Relaxed structures: Cd3ZnS4

The amount of In in Cd3ZnS4 was varied, by putting it in place of one Zn atom in cells of 64 and 32 atoms. In each cell the atoms and the lattice relaxed.

In substituting for Zn in Cd3ZnS4 (P-43m), 12.5% In, relaxed in LDA (VASP):
{"group": "P-43m", "cell": {"a": 11.357}, "sites": [["Cd", "12i", 0.002, 0.2545, 0.7455], ["Cd", "12i", 0.2504, 0.2504, 0.5001], ["In", "1a", 0, 0, 0], ["S", "4e", 0.1276, 0.1276, 0.1276], ["S", "4e", 0.3819, 0.3819, 0.6181], ["S", "12i", 0.1184, 0.1184, 0.6177], ["S", "12i", 0.1194, 0.3834, 0.3834], ["Zn", "1b", 0.5, 0.5, 0.5], ["Zn", "3c", 0, 0.5, 0.5], ["Zn", "3d", 0, 0, 0.5]]}

In substituting for Zn in Cd3ZnS4 (P-43m), 25% In, relaxed in LDA (VASP):
{"group": "I-43m", "cell": {"a": 11.406}, "sites": [["Cd", "24g", 0.0022, 0.254, 0.254], ["In", "2a", 0, 0, 0], ["S", "8c", 0.1268, 0.1268, 0.8732], ["S", "24g", 0.1169, 0.1169, 0.3811], ["Zn", "6b", 0, 0, 0.5]]}
